Relaxed structures: WMo3S2Se6

In WMo3S2Se6, one Mo atom in 6 (site 2 of 3) was replaced by V, Cr or Ta. All runs used one cell of 24 atoms, in which the atoms and the lattice relaxed.

WMo3S2Se6 (Pm), relaxed in r2SCAN+rVV10:
{"group": "Pm", "cell": {"a": 5.658, "b": 3.27, "c": 13.003, "beta": 90.0}, "sites": [["Mo", "1a", 0.3335, 0, 0.7497], ["Mo", "1b", 0.1677, 0.5, 0.2501], ["Mo", "1b", 0.8335, 0.5, 0.7502], ["S", "1a", 0.3344, 0, 0.1343], ["S", "1b", 0.8325, 0.5, 0.3655], ["Se", "1a", 0.3329, 0, 0.3805], ["Se", "1a", 0.6662, 0, 0.8784], ["Se", "1a", 0.6676, 0, 0.6215], ["Se", "1b", 0.1661, 0.5, 0.6216], ["Se", "1b", 0.1677, 0.5, 0.8785], ["Se", "1b", 0.8327, 0.5, 0.1198], ["W", "1a", 0.6652, 0, 0.25]]}

WMo3S2Se6 (Pm), relaxed in rVV10:
{"group": "Pm", "cell": {"a": 5.742, "b": 3.319, "c": 13.025, "beta": 90.01}, "sites": [["Mo", "1a", 0.3333, 0, 0.7497], ["Mo", "1b", 0.1679, 0.5, 0.25], ["Mo", "1b", 0.8333, 0.5, 0.7503], ["S", "1a", 0.3346, 0, 0.1331], ["S", "1b", 0.8328, 0.5, 0.3667], ["Se", "1a", 0.3328, 0, 0.3828], ["Se", "1a", 0.6658, 0, 0.8804], ["Se", "1a", 0.6676, 0, 0.6193], ["Se", "1b", 0.1658, 0.5, 0.6195], ["Se", "1b", 0.1677, 0.5, 0.8806], ["Se", "1b", 0.8329, 0.5, 0.1175], ["W", "1a", 0.6653, 0, 0.25]]}

V substituting for Mo (site 2 of 3) in WMo3S2Se6 (Pm), 1 in 6, spin-polarized, relaxed in r2SCAN+rVV10:
24
Lattice="-5.6647 -3.2763 0.0111 5.6647 -3.2763 -0.0111 -0.0289 3.2763 12.8827" pbc="T T T"
Se 0.937 -4.912 1.526
Se 0.937 -1.641 1.526
S -1.903 -3.276 1.721
S 3.761 -3.276 1.712
Mo -0.957 -4.914 3.222
W -3.775 -3.276 3.224
W 1.89 -3.276 3.217
Mo -0.957 -1.638 3.222
S -4.72 -1.64 4.726
S 0.945 -1.637 4.715
Se -1.89 -3.276 4.917
Se -1.886 0 4.92
Se 1.854 -3.276 7.978
Se -0.983 -1.666 8.038
Se 4.682 -1.61 8.027
Se 1.893 0 8.02
Mo 0.935 -1.645 9.664
Mo -1.931 0 9.664
V 3.743 0 9.652
Mo 0.935 1.645 9.664
Se -0.984 -1.667 11.294
Se -3.795 0 11.349
Se 1.907 0 11.297
Se -0.984 1.667 11.294

V substituting for Mo (site 2 of 3) in WMo3S2Se6 (Pm), 1 in 6, spin-polarized, relaxed in rVV10:
24
Lattice="-5.7487 -3.323 0.0091 5.7487 -3.323 -0.0091 -0.0246 3.323 12.9269" pbc="T T T"
Se 0.952 -4.982 1.504
Se 0.952 -1.664 1.504
S -1.93 -3.323 1.712
S 3.818 -3.323 1.706
Mo -0.97 -4.984 3.232
W -3.829 -3.323 3.234
W 1.92 -3.323 3.229
Mo -0.97 -1.661 3.232
S 0.959 -1.66 4.745
S -4.79 -1.663 4.754
Se -1.916 -3.323 4.959
Se -1.912 0 4.963
Se 1.888 -3.323 7.984
Se -0.994 -1.692 8.037
Se 4.754 -1.631 8.028
Se 1.923 0 8.029
Mo 0.944 -1.671 9.698
Mo -1.948 0 9.696
V 3.812 0 9.687
Mo 0.944 1.671 9.698
Se -0.998 -1.692 11.362
Se -3.845 0 11.408
Se 1.938 0 11.355
Se -0.998 1.692 11.362

Cr substituting for Mo (site 2 of 3) in WMo3S2Se6 (Pm), 1 in 6, relaxed in r2SCAN+rVV10:
24
Lattice="-5.6382 -3.2586 0.0073 5.6382 -3.2586 -0.0073 -0.02 3.2586 12.9699" pbc="T T T"
Se 0.935 -4.886 1.541
Se 0.935 -1.632 1.541
S -1.891 -3.259 1.733
S 3.746 -3.259 1.729
Mo -0.95 -4.888 3.242
W -3.756 -3.259 3.242
W 1.883 -3.259 3.239
Mo -0.95 -1.629 3.242
S 0.941 -1.628 4.744
S -4.697 -1.631 4.751
Se -1.88 -3.259 4.941
Se -1.877 0 4.945
Se 1.857 -3.259 8.042
Se -0.982 -1.677 8.107
Se 4.656 -1.581 8.1
Se 1.912 0 8.102
Mo 0.929 -1.639 9.732
Mo -1.907 0 9.729
Cr 3.742 0 9.721
Mo 0.929 1.639 9.732
Se -0.986 -1.678 11.356
Se -3.768 0 11.418
Se 1.925 0 11.351
Se -0.986 1.678 11.356

Cr substituting for Mo (site 2 of 3) in WMo3S2Se6 (Pm), 1 in 6, relaxed in rVV10:
24
Lattice="-5.7227 -3.308 0.0093 5.7227 -3.308 -0.0093 -0.0248 3.308 12.9956" pbc="T T T"
Se 0.944 -4.959 1.517
Se 0.944 -1.657 1.517
S -1.924 -3.308 1.722
S 3.797 -3.308 1.717
Mo -0.969 -4.962 3.249
W 1.908 -3.308 3.248
Mo -0.969 -1.654 3.249
W -3.816 -3.308 3.251
S -4.772 -1.656 4.78
S 0.951 -1.652 4.77
Se -1.911 -3.308 4.981
Se -1.906 0 4.987
Se 1.882 -3.308 8.028
Se -0.996 -1.701 8.096
Se 4.726 -1.607 8.087
Se 1.936 0 8.088
Mo 0.943 -1.664 9.75
Mo -1.936 0 9.748
Cr 3.798 0 9.737
Mo 0.943 1.664 9.75
Se -1.001 -1.702 11.405
Se 1.953 0 11.399
Se -1.001 1.702 11.405
Se -3.824 0 11.468

Ta substituting for Mo (site 2 of 3) in WMo3S2Se6 (Pm), 1 in 6, spin-polarized, relaxed in r2SCAN+rVV10:
24
Lattice="-5.6971 -3.2924 0.0005 5.6971 -3.2924 -0.0005 -0.0004 3.2924 12.8953" pbc="T T T"
Se 0.955 -4.938 1.537
Se 0.955 -1.646 1.537
S -1.905 -3.292 1.727
S 3.792 -3.292 1.726
Mo -0.954 -4.939 3.224
W -3.788 -3.292 3.223
W 1.908 -3.292 3.222
Mo -0.954 -1.646 3.224
S -4.741 -1.647 4.716
S 0.956 -1.646 4.715
Se -1.895 -3.292 4.913
Se -1.895 0 4.913
Se 1.892 -3.292 8.013
Se 4.758 -1.663 7.995
Se -0.939 -1.63 7.995
Se 1.874 0 7.993
Mo 0.947 -1.646 9.675
Mo -1.902 0 9.669
Ta 3.796 0 9.67
Mo 0.947 1.646 9.675
Se -3.797 0 11.33
Se 1.88 0 11.349
Se -0.947 -1.629 11.352
Se -0.947 1.629 11.352

Ta substituting for Mo (site 2 of 3) in WMo3S2Se6 (Pm), 1 in 6, spin-polarized, relaxed in rVV10:
24
Lattice="-5.7792 -3.3402 -0.0015 5.7792 -3.3402 0.0015 0.0042 3.3402 12.9479" pbc="T T T"
Se 0.968 -5.01 1.518
Se 0.968 -1.67 1.518
S -1.932 -3.34 1.722
S 3.847 -3.34 1.723
Mo -0.968 -5.01 3.236
W -3.842 -3.34 3.235
W 1.936 -3.34 3.237
Mo -0.968 -1.67 3.236
S -4.811 -1.67 4.746
S 0.968 -1.67 4.747
Se -1.922 -3.34 4.958
Se -1.922 0 4.958
Se 1.924 -3.34 8.021
Se -0.947 -1.654 8.004
Se 4.832 -1.686 8.005
Se 1.906 0 8.001
Mo 0.966 -1.671 9.715
Mo -1.925 0 9.707
Ta 3.855 0 9.71
Mo 0.966 1.671 9.715
Se -0.958 -1.653 11.422
Se -3.847 0 11.399
Se 1.913 0 11.419
Se -0.958 1.653 11.422
